Relaxed structures: MnNi6Zn

In MnNi6Zn, one Zn atom in 4 was replaced by Al, Cu or In. All runs used one cell of 32 atoms, in which the atoms and the lattice relaxed.

Al substituting for Zn in MnNi6Zn (P4/mmm), 1 in 4, spin-polarized, relaxed in PBEsol:
{"group": "I4/mmm", "cell": {"a": 7.025, "c": 14.005}, "sites": [["Al", "2b", 0, 0, 0.5], ["Mn", "4c", 0, 0.5, 0], ["Mn", "4d", 0, 0.5, 0.25], ["Ni", "8f", 0.25, 0.25, 0.25], ["Ni", "8h", 0.2494, 0.2494, 0.5], ["Ni", "16n", 0, 0.2518, 0.3751], ["Ni", "16n", 0, 0.2521, 0.125], ["Zn", "2a", 0, 0, 0], ["Zn", "4e", 0, 0, 0.2499]]}

Al substituting for Zn in MnNi6Zn (P4/mmm), 1 in 4, spin-polarized, relaxed in r2SCAN (doubtful):
{"group": "I4/mmm", "cell": {"a": 7.087, "c": 14.094}, "sites": [["Al", "2b", 0, 0, 0.5], ["Mn", "4c", 0, 0.5, 0], ["Mn", "4d", 0, 0.5, 0.25], ["Ni", "8f", 0.25, 0.25, 0.25], ["Ni", "8h", 0.2493, 0.2493, 0.5], ["Ni", "16n", 0, 0.2492, 0.3751], ["Ni", "16n", 0, 0.2495, 0.125], ["Zn", "2a", 0, 0, 0], ["Zn", "4e", 0, 0, 0.2499]]}

Cu substituting for Zn in MnNi6Zn (P4/mmm), 1 in 4, spin-polarized, relaxed in PBEsol:
{"group": "I4/mmm", "cell": {"a": 7.028, "c": 13.952}, "sites": [["Cu", "2b", 0, 0, 0.5], ["Mn", "4c", 0, 0.5, 0], ["Mn", "4d", 0, 0.5, 0.25], ["Ni", "8f", 0.25, 0.25, 0.25], ["Ni", "8h", 0.2487, 0.2487, 0.5], ["Ni", "16n", 0, 0.2504, 0.3754], ["Ni", "16n", 0, 0.2521, 0.1249], ["Zn", "2a", 0, 0, 0], ["Zn", "4e", 0, 0, 0.2498]]}

Cu substituting for Zn in MnNi6Zn (P4/mmm), 1 in 4, spin-polarized, relaxed in r2SCAN:
{"group": "I4/mmm", "cell": {"a": 7.086, "c": 14.06}, "sites": [["Cu", "2b", 0, 0, 0.5], ["Mn", "4c", 0, 0.5, 0], ["Mn", "4d", 0, 0.5, 0.25], ["Ni", "8f", 0.25, 0.25, 0.25], ["Ni", "8h", 0.2485, 0.2485, 0.5], ["Ni", "16n", 0, 0.2477, 0.3754], ["Ni", "16n", 0, 0.2494, 0.1248], ["Zn", "2a", 0, 0, 0], ["Zn", "4e", 0, 0, 0.2497]]}

In substituting for Zn in MnNi6Zn (P4/mmm), 1 in 4, spin-polarized, relaxed in PBEsol:
{"group": "I4/mmm", "cell": {"a": 7.076, "c": 14.066}, "sites": [["In", "2b", 0, 0, 0.5], ["Mn", "4c", 0, 0.5, 0], ["Mn", "4d", 0, 0.5, 0.25], ["Ni", "8f", 0.25, 0.25, 0.25], ["Ni", "8h", 0.2439, 0.2439, 0], ["Ni", "16n", 0, 0.2504, 0.1261], ["Ni", "16n", 0, 0.2584, 0.3724], ["Zn", "2a", 0, 0, 0], ["Zn", "4e", 0, 0, 0.2513]]}

In substituting for Zn in MnNi6Zn (P4/mmm), 1 in 4, spin-polarized, relaxed in r2SCAN (doubtful):
{"group": "I4/mmm", "cell": {"a": 7.137, "c": 14.172}, "sites": [["In", "2b", 0, 0, 0.5], ["Mn", "4c", 0, 0.5, 0], ["Mn", "4d", 0, 0.5, 0.25], ["Ni", "8f", 0.25, 0.25, 0.25], ["Ni", "8h", 0.2437, 0.2437, 0], ["Ni", "16n", 0, 0.2481, 0.126], ["Ni", "16n", 0, 0.2558, 0.3722], ["Zn", "2a", 0, 0, 0], ["Zn", "4e", 0, 0, 0.2512]]}
